Relaxed structures: YPdGa

Biaxial strain was applied to YPdGa in the (0001) plane. Positive strain is tensile. The atoms and the rest of the lattice relaxed, so that the only stress is the imposed one.

YPdGa (P-62m), relaxed in r2SCAN-L (VASP):
{"group": "P-62m", "cell": {"a": 7.358, "c": 3.78}, "sites": [["Ga", "3g", 0, 0.2565, 0.5], ["Pd", "1a", 0, 0, 0], ["Pd", "2d", "1/3", "2/3", 0.5], ["Y", "3f", 0, 0.5932, 0]]}

YPdGa (P-62m), -0.8% biaxial strain in the (0001) plane, relaxed in r2SCAN (VASP):
{"group": "P-62m", "cell": {"a": 7.277, "c": 3.816}, "sites": [["Ga", "3g", 0, 0.2527, 0.5], ["Pd", "1a", 0, 0, 0], ["Pd", "2d", "1/3", "2/3", 0.5], ["Y", "3f", 0, 0.5904, 0]]}

YPdGa (P-62m), -0.8% biaxial strain in the (0001) plane, relaxed in PBEsol (VASP):
{"group": "P-62m", "cell": {"a": 7.202, "c": 3.788}, "sites": [["Ga", "3g", 0, 0.2534, 0.5], ["Pd", "1a", 0, 0, 0], ["Pd", "2d", "1/3", "2/3", 0.5], ["Y", "3f", 0, 0.59, 0]]}

YPdGa (P-62m), -0.8% biaxial strain in the (0001) plane, relaxed in r2SCAN-L (VASP):
{"group": "P-62m", "cell": {"a": 7.3, "c": 3.814}, "sites": [["Ga", "3g", 0, 0.256, 0.5], ["Pd", "1a", 0, 0, 0], ["Pd", "2d", "1/3", "2/3", 0.5], ["Y", "3f", 0, 0.5925, 0]]}

YPdGa (P-62m), -1.6% biaxial strain in the (0001) plane, relaxed in r2SCAN (VASP):
{"group": "P-62m", "cell": {"a": 7.218, "c": 3.851}, "sites": [["Ga", "3g", 0, 0.2521, 0.5], ["Pd", "1a", 0, 0, 0], ["Pd", "2d", "1/3", "2/3", 0.5], ["Y", "3f", 0, 0.5897, 0]]}

YPdGa (P-62m), -1.6% biaxial strain in the (0001) plane, relaxed in PBEsol (VASP):
{"group": "P-62m", "cell": {"a": 7.144, "c": 3.83}, "sites": [["Ga", "3g", 0, 0.2522, 0.5], ["Pd", "1a", 0, 0, 0], ["Pd", "2d", "1/3", "2/3", 0.5], ["Y", "3f", 0, 0.5891, 0]]}

YPdGa (P-62m), -1.6% biaxial strain in the (0001) plane, relaxed in r2SCAN-L (VASP):
{"group": "P-62m", "cell": {"a": 7.241, "c": 3.849}, "sites": [["Ga", "3g", 0, 0.2553, 0.5], ["Pd", "1a", 0, 0, 0], ["Pd", "2d", "1/3", "2/3", 0.5], ["Y", "3f", 0, 0.5916, 0]]}

YPdGa (P-62m), -2.4% biaxial strain in the (0001) plane, relaxed in r2SCAN (VASP):
{"group": "P-62m", "cell": {"a": 7.159, "c": 3.931}, "sites": [["Ga", "3g", 0, 0.2474, 0.5], ["Pd", "1a", 0, 0, 0], ["Pd", "2d", "1/3", "2/3", 0.5], ["Y", "3f", 0, 0.5889, 0]]}

YPdGa (P-62m), -2.4% biaxial strain in the (0001) plane, relaxed in PBEsol (VASP):
{"group": "P-62m", "cell": {"a": 7.086, "c": 3.908}, "sites": [["Ga", "3g", 0, 0.2483, 0.5], ["Pd", "1a", 0, 0, 0], ["Pd", "2d", "1/3", "2/3", 0.5], ["Y", "3f", 0, 0.5884, 0]]}

YPdGa (P-62m), -2.4% biaxial strain in the (0001) plane, relaxed in r2SCAN-L (VASP):
{"group": "P-62m", "cell": {"a": 7.182, "c": 3.897}, "sites": [["Ga", "3g", 0, 0.2526, 0.5], ["Pd", "1a", 0, 0, 0], ["Pd", "2d", "1/3", "2/3", 0.5], ["Y", "3f", 0, 0.5904, 0]]}

YPdGa (P-62m), -2.4% biaxial strain in the (0001) plane, other dimensions held, relaxed in r2SCAN (VASP):
{"group": "P-62m", "cell": {"a": 7.159, "c": 3.782}, "sites": [["Ga", "3g", 0, 0.2526, 0.5], ["Pd", "1a", 0, 0, 0], ["Pd", "2d", "1/3", "2/3", 0.5], ["Y", "3f", 0, 0.5898, 0]]}

YPdGa (P-62m), -2.4% biaxial strain in the (0001) plane, other dimensions held, relaxed in PBEsol (VASP):
{"group": "P-62m", "cell": {"a": 7.086, "c": 3.753}, "sites": [["Ga", "3g", 0, 0.2531, 0.5], ["Pd", "1a", 0, 0, 0], ["Pd", "2d", "1/3", "2/3", 0.5], ["Y", "3f", 0, 0.5894, 0]]}

YPdGa (P-62m), -2.4% biaxial strain in the (0001) plane, other dimensions held, relaxed in r2SCAN-L (VASP):
{"group": "P-62m", "cell": {"a": 7.182, "c": 3.78}, "sites": [["Ga", "3g", 0, 0.2545, 0.5], ["Pd", "1a", 0, 0, 0], ["Pd", "2d", "1/3", "2/3", 0.5], ["Y", "3f", 0, 0.5912, 0]]}
